Relaxed structures: SrMgAlSn2

In SrMgAlSn2, one Sn atom in 10 was replaced by Ga, Sb or Bi. All runs used one cell of 25 atoms, in which the atoms and the lattice relaxed.

SrMgAlSn2 (I-4m2), relaxed in PBEsol:
{"group": "I-4m2", "cell": {"a": 4.5, "c": 13.049}, "sites": [["Al", "2c", 0, 0.5, 0.25], ["Mg", "2d", 0, 0.5, 0.75], ["Sn", "4e", 0, 0, 0.3847], ["Sr", "2a", 0, 0, 0]]}

SrMgAlSn2 (I-4m2), relaxed in HSE06:
{"group": "I-4m2", "cell": {"a": 4.553, "c": 13.072}, "sites": [["Al", "2c", 0, 0.5, 0.25], ["Mg", "2d", 0, 0.5, 0.75], ["Sn", "4e", 0, 0, 0.3829], ["Sr", "2a", 0, 0, 0]]}

Ga substituting for Sn in SrMgAlSn2 (I-4m2), 1 in 10, relaxed in r2SCAN:
25
Lattice="-2.2711 6.8326 -6.3998 -6.8268 -2.282 -6.3998 -6.8268 -2.282 6.3998" pbc="T T T"
Mg -6.823 4.552 -9.611
Al -9.103 2.181 -9.414
Sr -11.385 2.267 -6.446
Sr -6.825 2.288 -6.4
Sn -9.101 -0.005 -5.092
Sn -13.719 -0.03 -4.886
Sn -4.482 0.019 -4.886
Sn -4.5 4.528 -4.852
Mg -9.085 -2.235 -3.268
Al -11.384 -0.01 -3.296
Al -6.817 -0.001 -3.296
Mg -9.116 2.224 -3.268
Al -6.823 4.552 -3.22
Mg -4.455 2.263 -3.099
Sn -11.363 -2.253 -1.543
Sn -6.842 -2.243 -1.502
Sn -11.36 2.232 -1.502
Sn -6.838 2.243 -1.543
Ga -2.274 2.277 -1.464
Sr -9.101 -0.005 0.003
Sr -4.55 -0.016 0
Sn -6.874 -2.257 1.548
Mg -6.92 0.008 3.301
Al -9.098 -2.192 3.385
Sr -6.816 -2.278 6.354

Ga substituting for Sn in SrMgAlSn2 (I-4m2), 1 in 10, relaxed in PBEsol:
25
Lattice="-2.2462 6.772 -6.373 -6.7562 -2.2631 -6.373 -6.7562 -2.2631 6.373" pbc="T T T"
Mg -6.751 4.511 -9.575
Al -9.01 2.161 -9.38
Sr -11.259 2.239 -6.421
Sr -6.759 2.261 -6.373
Sn -9.006 -0.007 -5.077
Sn -13.578 -0.032 -4.893
Sn -4.434 0.018 -4.893
Sn -4.453 4.489 -4.861
Al -11.259 -0.013 -3.276
Al -6.753 -0.001 -3.276
Mg -8.99 -2.217 -3.249
Mg -9.022 2.203 -3.249
Al -6.751 4.511 -3.202
Mg -4.411 2.243 -3.095
Sn -11.247 -2.239 -1.505
Sn -6.768 -2.222 -1.47
Sn -11.244 2.208 -1.47
Sn -6.765 2.225 -1.505
Ga -2.25 2.256 -1.447
Sr -9.006 -0.007 0.003
Sr -4.496 -0.012 0
Sn -6.802 -2.24 1.512
Mg -6.845 0.006 3.278
Al -9.002 -2.175 3.366
Sr -6.753 -2.253 6.326

Ga substituting for Sn in SrMgAlSn2 (I-4m2), 1 in 10, relaxed in HSE06:
25
Lattice="-2.2805 6.8503 -6.3715 -6.8528 -2.2871 -6.3715 -6.8528 -2.2871 6.3715" pbc="T T T"
Mg -6.849 4.564 -9.568
Al -9.138 2.193 -9.373
Sr -11.43 2.272 -6.416
Sr -6.852 2.295 -6.37
Sn -9.136 -0.004 -5.065
Sn -13.774 -0.028 -4.873
Sn -4.497 0.019 -4.873
Sn -4.515 4.538 -4.837
Mg -9.117 -2.244 -3.252
Al -11.431 -0.011 -3.284
Al -6.84 0.002 -3.284
Mg -9.154 2.235 -3.252
Al -6.849 4.564 -3.21
Mg -4.477 2.268 -3.083
Sn -11.403 -2.257 -1.535
Sn -6.867 -2.243 -1.49
Sn -11.404 2.235 -1.49
Sn -6.868 2.248 -1.535
Ga -2.283 2.283 -1.447
Sr -9.136 -0.004 0.002
Sr -4.566 -0.017 0.001
Sn -6.903 -2.26 1.535
Mg -6.941 0.011 3.288
Al -9.133 -2.202 3.37
Sr -6.841 -2.281 6.327

Sb substituting for Sn in SrMgAlSn2 (I-4m2), 1 in 10, relaxed in r2SCAN:
25
Lattice="-2.2558 6.7718 -6.6924 -6.7692 -2.2578 -6.6924 -6.7692 -2.2578 6.6924" pbc="T T T"
Al -9.034 2.287 -10.144
Mg -6.769 4.514 -10.013
Sn -9.03 4.462 -8.263
Sr -6.795 -2.231 -6.659
Sr -11.256 2.229 -6.659
Sr -6.801 2.236 -6.691
Sn -13.51 0.014 -5.109
Sn -4.54 -0.015 -5.109
Sn -8.993 4.503 -5.125
Sn -4.545 4.525 -5.125
Sn -9.025 -0.001 -5.012
Mg -4.566 2.257 -3.405
Mg -9.058 -2.28 -3.302
Al -11.27 0.021 -3.293
Al -6.781 -0.022 -3.293
Mg -8.993 2.278 -3.302
Al -6.769 4.514 -3.313
Sb -2.256 2.257 -1.741
Sn -11.277 2.308 -1.57
Sn -11.317 -2.26 -1.538
Sn -6.734 2.259 -1.538
Sr -9.025 -0.001 -0.023
Sr -4.481 0.021 0.001
Al -9.017 -2.289 3.241
Mg -6.715 -0.001 3.287

Sb substituting for Sn in SrMgAlSn2 (I-4m2), 1 in 10, relaxed in PBEsol:
25
Lattice="-2.2423 6.7307 -6.5996 -6.7202 -2.2414 -6.5996 -6.7202 -2.2414 6.5996" pbc="T T T"
Al -8.969 2.277 -9.972
Mg -6.722 4.489 -9.881
Sn -8.966 4.456 -8.117
Sr -6.734 -2.226 -6.579
Sr -11.188 2.231 -6.579
Sr -6.742 2.233 -6.594
Sn -13.427 0.014 -5.07
Sn -4.495 -0.009 -5.07
Sn -8.944 4.485 -5.081
Sn -4.5 4.492 -5.081
Sn -8.961 0.003 -5.009
Mg -8.984 -2.257 -3.273
Al -11.198 0.019 -3.267
Al -6.725 -0.013 -3.267
Mg -4.51 2.243 -3.341
Mg -8.939 2.262 -3.273
Al -6.722 4.489 -3.279
Sb -2.241 2.244 -1.607
Sn -11.228 -2.24 -1.503
Sn -6.694 2.245 -1.503
Sn -11.198 2.28 -1.517
Sr -8.961 0.003 -0.025
Sr -4.46 0.013 0.005
Al -8.954 -2.271 3.228
Mg -6.692 0.003 3.259

Sb substituting for Sn in SrMgAlSn2 (I-4m2), 1 in 10, relaxed in HSE06:
25
Lattice="-2.2603 6.7867 -6.6567 -6.7873 -2.2644 -6.6567 -6.7873 -2.2644 6.6567" pbc="T T T"
Al -9.058 2.285 -10.095
Mg -6.785 4.523 -9.955
Sn -9.054 4.466 -8.211
Sr -6.821 2.237 -6.658
Sr -6.815 -2.237 -6.623
Sr -11.283 2.231 -6.623
Sn -13.543 0.012 -5.087
Sn -4.555 -0.018 -5.087
Sn -9.01 4.51 -5.106
Sn -4.561 4.536 -5.106
Sn -9.049 -0.003 -4.994
Mg -4.577 2.262 -3.388
Mg -9.086 -2.286 -3.283
Al -11.295 0.021 -3.274
Al -6.803 -0.026 -3.274
Mg -9.012 2.28 -3.283
Al -6.785 4.523 -3.292
Sb -2.262 2.262 -1.733
Sn -11.304 2.316 -1.554
Sn -11.35 -2.268 -1.516
Sn -6.747 2.262 -1.516
Sr -9.049 -0.003 -0.025
Sr -4.489 0.023 -0.001
Al -9.039 -2.29 3.219
Mg -6.733 -0.003 3.269

Bi substituting for Sn in SrMgAlSn2 (I-4m2), 1 in 10, relaxed in r2SCAN:
25
Lattice="-2.2596 6.7913 -6.7042 -6.7835 -2.2653 -6.7042 -6.7835 -2.2653 6.7042" pbc="T T T"
Sr -9.044 4.524 -13.348
Al -9.049 2.323 -10.184
Mg -6.782 4.526 -10.04
Sn -9.045 4.481 -8.29
Sr -6.785 2.268 -6.683
Sr -11.304 2.263 -6.644
Sn -13.531 0.009 -5.125
Sn -4.557 -0.013 -5.125
Sn -9.015 4.51 -5.146
Sn -4.549 4.542 -5.146
Sn -9.044 -0.002 -5.001
Mg -4.573 2.269 -3.428
Mg -9.076 -2.295 -3.309
Al -11.298 0.011 -3.296
Al -6.79 -0.014 -3.296
Mg -9.013 2.292 -3.309
Al -6.782 4.526 -3.331
Sn -11.345 -2.277 -1.556
Sn -11.303 2.307 -1.585
Sn -6.743 2.273 -1.556
Bi -2.261 2.263 -1.65
Sr -9.044 -0.002 -0.034
Sr -4.52 -0.006 0.021
Al -9.039 -2.327 3.224
Mg -6.732 -0.007 3.276

Bi substituting for Sn in SrMgAlSn2 (I-4m2), 1 in 10, relaxed in PBEsol:
25
Lattice="-2.2464 6.7493 -6.615 -6.7363 -2.2488 -6.615 -6.7363 -2.2488 6.615" pbc="T T T"
Sr -8.979 4.492 -13.168
Al -8.987 2.313 -10.035
Mg -6.737 4.5 -9.915
Sn -8.983 4.462 -8.15
Sr -11.232 2.259 -6.553
Sr -6.734 2.259 -6.591
Sn -13.443 0.009 -5.09
Sn -4.521 -0.007 -5.09
Sn -8.961 4.489 -5.114
Sn -4.513 4.511 -5.114
Sn -8.982 0.001 -4.971
Mg -4.534 2.258 -3.376
Mg -9.01 -2.281 -3.272
Al -11.228 0.011 -3.259
Al -6.736 -0.009 -3.259
Mg -8.954 2.283 -3.272
Al -6.737 4.5 -3.298
Bi -2.246 2.25 -1.562
Sn -11.263 -2.261 -1.511
Sn -11.228 2.289 -1.535
Sn -6.701 2.263 -1.511
Sr -8.982 0.001 -0.038
Sr -4.494 -0.008 0.024
Al -8.977 -2.311 3.195
Mg -6.694 -0.007 3.239

Bi substituting for Sn in SrMgAlSn2 (I-4m2), 1 in 10, relaxed in HSE06:
25
Lattice="-2.2644 6.8035 -6.672 -6.8008 -2.2703 -6.672 -6.8008 -2.2703 6.672" pbc="T T T"
Al -9.073 2.322 -10.14
Mg -6.799 4.534 -9.988
Sn -9.068 4.484 -8.242
Sr -6.803 2.267 -6.651
Sr -6.805 -2.271 -6.608
Sr -11.328 2.265 -6.608
Sn -13.564 0.009 -5.108
Sn -4.57 -0.015 -5.108
Sn -9.034 4.517 -5.133
Sn -4.563 4.551 -5.133
Sn -9.067 -0.003 -4.982
Mg -4.584 2.273 -3.415
Mg -9.102 -2.301 -3.29
Al -11.324 0.01 -3.279
Al -6.809 -0.016 -3.279
Mg -9.032 2.295 -3.29
Al -6.799 4.534 -3.316
Sn -11.33 2.313 -1.57
Bi -2.266 2.267 -1.643
Sn -11.377 -2.285 -1.537
Sn -6.756 2.279 -1.537
Sr -9.067 -0.003 -0.035
Sr -4.529 -0.003 0.021
Al -9.06 -2.328 3.204
Mg -6.749 -0.009 3.257
